Cubic La4NiPt3Bi4 from first principles

This crystal was built from LaNiBi (F-43m) by replacing 75% of the Ni by Pt in an ordered pattern.

We optimised the atoms and lattice with plane-wave r2SCAN in our DFT code, keeping the symmetry. For comparison we relaxed it with the hybrid HISS+SOC (our DFT code), PBEsol (our DFT code) and the machine-learned potential MACE-MPA-0.

Computing times, on virtual CPUs of a shared AMD EPYC server
Method | k-points | One run
r2SCAN (our DFT code) | 4×4×4 | 52 s on 1 CPU
PBEsol (our DFT code) | 4×4×4 | 32 s on 1 CPU
revTPSS (VASP) | 4×4×4 | not given
mTASK (VASP) | 4×4×4 | not given
HSE06 (VASP) | 2×2×2 | not given
HISS+SOC (our DFT code) | 3×3×3 | 2.9 min on 8 CPUs
MACE-MPA-0 | n/a | under 1 s on 1 CPU
One run is the wall time to compute the 12-atom cell from scratch, at fixed geometry with those k-points, plus any analysis of its bands, orbitals and charges, which differs between methods. Semilocal runs correct the energies, forces and stresses of HISS+SOC (our DFT code) for a coarse k-mesh, and a single run's time leaves them out.

The properties listed below are for a state with no moment on Ni. HISS is a doubly range-separated hybrid on PBE, with exact exchange only at middle range.

Property | r2SCAN | HISS+SOC | PBEsol | MACE-MPA-0
Band gap (eV) | 0.00 | 0.12 | 0.00 | n/a
Formation energy (eV/atom) | −1.059 | n/a | −0.936 | −0.961
Volume per atom (Å³) | 27.23 | 26.70 | 26.35 | 27.31
Bulk modulus (GPa) | n/a | n/a | 86 | 82
Shear modulus (GPa) | n/a | n/a | 37 | 34
Debye temperature from elasticity (K) | n/a | n/a | 208 | 201

It has no band gap in r2SCAN.

At 0 K, r2SCAN finds no imaginary vibration at the zone centre. Its r2SCAN energy of mixing from LaNiBi and LaPtBi in the F-43m structure is +7 meV/atom.

{"space_group": "P-43m (No. 215)", "abc_angstrom": [6.888, 6.888, 6.888], "angles": [90, 90, 90], "sites": [["Pt", "3c", 0, 0.5, 0.5], ["Ni", "1a", 0, 0, 0], ["La", "4e", 0.2479, 0.2479, 0.7521], ["Bi", "4e", 0.2458, 0.2458, 0.2458]]}